Relaxed structures: HfZrTaSe6

In HfZrTaSe6, every Se atom was replaced by S or Te. Each began in the structure of HfZrTaSe6, and the atoms and the lattice relaxed within its symmetry.

HfZrTaSe6 (R3), relaxed in optB88-vdW (SIESTA):
{"group": "R3", "cell": {"a": 6.428, "c": 18.817}, "sites": [["Hf", "3a", 0, 0, 0.1668], ["Se", "9b", 0.0096, 0.6698, 0.2523], ["Se", "9b", 0.0096, 0.3394, 0.081], ["Ta", "3a", 0, 0, 0.4999], ["Zr", "3a", 0, 0, 0.8333]]}

HfZrTaS6 (R3), relaxed in rev-vdW-DF2 (VASP):
{"group": "R3", "cell": {"a": 6.107, "c": 17.499}, "sites": [["Hf", "3a", 0, 0, 0.1667], ["S", "9b", 0.0111, 0.3408, 0.0811], ["S", "9b", 0.0111, 0.6703, 0.2522], ["Ta", "3a", 0, 0, 0.5], ["Zr", "3a", 0, 0, 0.8334]]}

HfZrTaS6 (R3), relaxed in optB88-vdW (SIESTA):
{"group": "R3", "cell": {"a": 6.171, "c": 17.673}, "sites": [["Hf", "3a", 0, 0, 0.1667], ["S", "9b", 0.0114, 0.6702, 0.2512], ["S", "9b", 0.0114, 0.3411, 0.0822], ["Ta", "3a", 0, 0, 0.5], ["Zr", "3a", 0, 0, 0.8333]]}

HfZrTaTe6 (R3), relaxed in rev-vdW-DF2 (VASP):
{"group": "R3", "cell": {"a": 6.653, "c": 20.121}, "sites": [["Hf", "3a", 0, 0, 0.8332], ["Ta", "3a", 0, 0, 0.5001], ["Te", "9b", 0.0024, 0.6744, 0.4101], ["Te", "9b", 0.0027, 0.3284, 0.5899], ["Zr", "3a", 0, 0, 0.1667]]}

HfZrTaTe6 (R3), relaxed in optB88-vdW (SIESTA):
{"group": "R3", "cell": {"a": 6.79, "c": 20.529}, "sites": [["Hf", "3a", 0, 0, 0.8332], ["Ta", "3a", 0, 0, 0.5001], ["Te", "9b", 0.0028, 0.6746, 0.4126], ["Te", "9b", 0.0032, 0.3285, 0.5874], ["Zr", "3a", 0, 0, 0.1667]]}

HfZrTaS6 (R3), held on the lattice of HfZrTaSe6, relaxed in r2SCAN+D3(BJ) (VASP):
{"group": "R3", "cell": {"a": 6.341, "c": 18.613}, "sites": [["Hf", "3a", 0, 0, 0.8333], ["S", "9b", 0.0046, 0.6794, 0.4232], ["S", "9b", 0.0048, 0.3253, 0.5768], ["Ta", "3a", 0, 0, 0.5], ["Zr", "3a", 0, 0, 0.1667]]}

HfZrTaS6 (R3), held on the lattice of HfZrTaSe6, relaxed in rev-vdW-DF2 (VASP):
{"group": "R3", "cell": {"a": 6.313, "c": 18.526}, "sites": [["Hf", "3a", 0, 0, 0.1667], ["S", "9b", 0.0122, 0.6707, 0.245], ["S", "9b", 0.0122, 0.3414, 0.0883], ["Ta", "3a", 0, 0, 0.5], ["Zr", "3a", 0, 0, 0.8333]]}

HfZrTaS6 (R3), held on the lattice of HfZrTaSe6, relaxed in optB88-vdW (SIESTA):
{"group": "R3", "cell": {"a": 6.428, "c": 18.816}, "sites": [["Hf", "3a", 0, 0, 0.1667], ["S", "9b", 0.0125, 0.6707, 0.243], ["S", "9b", 0.0126, 0.3417, 0.0903], ["Ta", "3a", 0, 0, 0.5], ["Zr", "3a", 0, 0, 0.8333]]}
